BaSrHf2O6 (P4/nbm)

BaSrHf2O6 was derived from BaSrHf2O6 (I-42m; itself made from SrHfO3 by substitution) by rearranging the Sr and Ba atoms into a pattern of space group P4/nbm.

PBE: plane-wave DFT (Quantum ESPRESSO), gave the structure
HSE06@PBE: hybrid DFT (GPAW), at the PBE geometry
MACE-MPA-0: machine-learned potential, relaxed for itself

Computing times, on virtual CPUs of a shared server
Method | k-points | One run
PBE (Quantum ESPRESSO) | 4×4×3 | 5.4 min on 8 CPUs
HSE06@PBE (GPAW) | 2×2×2 | not given
MACE-MPA-0 | n/a | 1.2 s on 1 CPU
One run is the wall time to compute the 20-atom cell from scratch, at fixed geometry with those k-points, plus any analysis of its bands, orbitals and charges, which differs between methods.

The crystal is tetragonal (P4/nbm). Its primitive cell in POSCAR format:
BaSrHf2O6
1.0
2.9127 2.9481 -4.1443
-2.9127 -2.9481 -4.1443
-5.9536 5.8821 0
O Sr Ba Hf
12 2 2 4
Direct
0.7862 0.7862 0.2672
0.2862 0.2862 0.7522
0.2138 0.7862 0.7522
0.7138 0.2862 0.2672
0.7862 0.2138 0.7522
0.2862 0.7138 0.2672
0.7138 0.7138 0.7522
0.2138 0.2138 0.2672
0 0.5 0.0097
0.5 0 0.5097
0.5 0 0.0097
0 0.5 0.5097
0 0 0.5097
0.5 0.5 0.5097
0.5 0.5 0.0097
0 0 0.0097
0.5 0 0.2636
0 0.5 0.7557
0 0.5 0.2636
0.5 0 0.7557

Property | Method and value
Band gap (eV) | PBE gives 3.88, HSE06@PBE gives 5.56
Formation energy (eV/atom) | PBE gives −3.323, MACE-MPA-0 gives −3.530
Volume per atom (Å³) | PBE gives 14.37, MACE-MPA-0 gives 14.44

In PBE the gap is nearly direct in this ordered cell; the valence edge is mainly O p; the conduction edge is mainly Hf d.

At 0 K, MACE-MPA-0 finds it unstable, with imaginary vibration at the zone centre (down to 66i cm⁻¹).